Orthorhombic Ga3AlAsP2Sb from first principles

This crystal was modelled from Ga3AlAs3Sb (Pmm2; itself made from GaAs by substitution) by replacing 66.7% of the As by P in an ordered pattern, then rearranging the P and As atoms into a pattern of space group Amm2.

We optimised the atoms and lattice with plane-wave PBEsol in our DFT code, keeping the symmetry. We then ran the hybrid HSE06@PBE (GPAW) on the result. For comparison we relaxed it with the machine-learned potential PET-OMat-S.

Computing times, on virtual CPUs of a shared Intel Xeon (Granite Rapids) server
Method | k-points | One run
PBEsol (our DFT code) | 4×4×3 | 2.3 min on 1 CPU
r2SCAN (our DFT code) | 4×4×3 | 78 s on 1 CPU
HSE06@PBE (GPAW) | 2×2×2 | not given
PET-OMat-S | n/a | under 1 s on 1 CPU
One run is the wall time to compute the 16-atom cell from scratch, at fixed geometry with those k-points, plus any analysis of its bands, orbitals and charges, which differs between methods.

The formation energy's elemental references include orthorhombic P.

data_Ga3AlAsP2Sb
_symmetry_space_group_name_H-M 'Amm2'
_symmetry_Int_Tables_number 38
_cell_length_a 8.027
_cell_length_b 8.013
_cell_length_c 11.299
_cell_angle_alpha 90
_cell_angle_beta 90
_cell_angle_gamma 90
loop_
_atom_site_label
_atom_site_fract_x
_atom_site_fract_y
_atom_site_fract_z
Al1 0 0 0.0055
Al2 0 0 0.5117
Ga1 0.2309 0.2553 0.2543
Ga2 0.5 0 0.9799
Ga3 0.5 0 0.4834
P1 0.2392 0 0.8755
As1 0.2378 0 0.3752
P2 0 0.2496 0.1256
Sb1 0.5 0.2498 0.1248

Property | Method and value
Band gap (eV) | PBEsol gives 0.44, HSE06@PBE gives 1.14
Formation energy (eV/atom) | PBEsol gives −0.315, PET-OMat-S gives −0.339
Volume per atom (Å³) | PBEsol gives 22.71, PET-OMat-S gives 23.60
Bulk modulus (GPa) | PET-OMat-S gives 63

In PBEsol the gap is indirect; the valence edge is mainly Sb p and Ga p.

At 0 K, PET-OMat-S finds no imaginary vibration at the zone centre. In PBEsol another ordering, of space group Aem2, lies 3 meV/atom lower.